Crystal record: Ru2RhAgAl4 (R-3m)

Ru2RhAgAl4 was built from Ru2CoAgAl4 (R-3m; itself made from RuNiAl2 by substitution) by replacing Co by Rh.

Method
Structure relaxed by PBE in the program VASP. Relaxed separately: the machine-learned potential SevenNet-0.

Computing times, on virtual CPUs of a shared server
Method | k-points | One run
PBE (VASP) | 11×11×11 | 3.3 min on 1 CPU
SevenNet-0 | n/a | under 1 s on 1 CPU
One run is the wall time to compute the 8-atom cell from scratch, at fixed geometry with those k-points, plus any analysis of its bands, orbitals and charges, which differs between methods.

The density of states is a broadened average over interpolated bands, and can be 20% or more from the value at the Fermi level itself.

Structure
The crystal is trigonal (R-3m). Its primitive cell in POSCAR format:
Ru2RhAgAl4
1.0
-4.2977 0 0
2.1488 -3.7219 0
2.1488 1.2406 7.0215
Al Rh Ru Ag
4 1 2 1
Direct
0.7412 0.3706 0.1118
0.2401 0.1201 0.3602
0.7599 0.8799 0.6398
0.2588 0.6294 0.8882
0 0 0
0.5044 0.7522 0.2566
0.4956 0.2478 0.7434
0 0.5 0.5

Stability
At 0 K, SevenNet-0 finds no imaginary vibration in a supercell of 32 atoms.

Properties
Formation energy (eV/atom): PBE gives −0.617, SevenNet-0 gives −0.639
Volume per atom (Å³): PBE gives 14.04, SevenNet-0 gives 14.05
Bulk modulus (GPa): SevenNet-0 gives 175
Density of states at E_F (states/eV per atom): PBE gives 0.39

It has no band gap in PBE.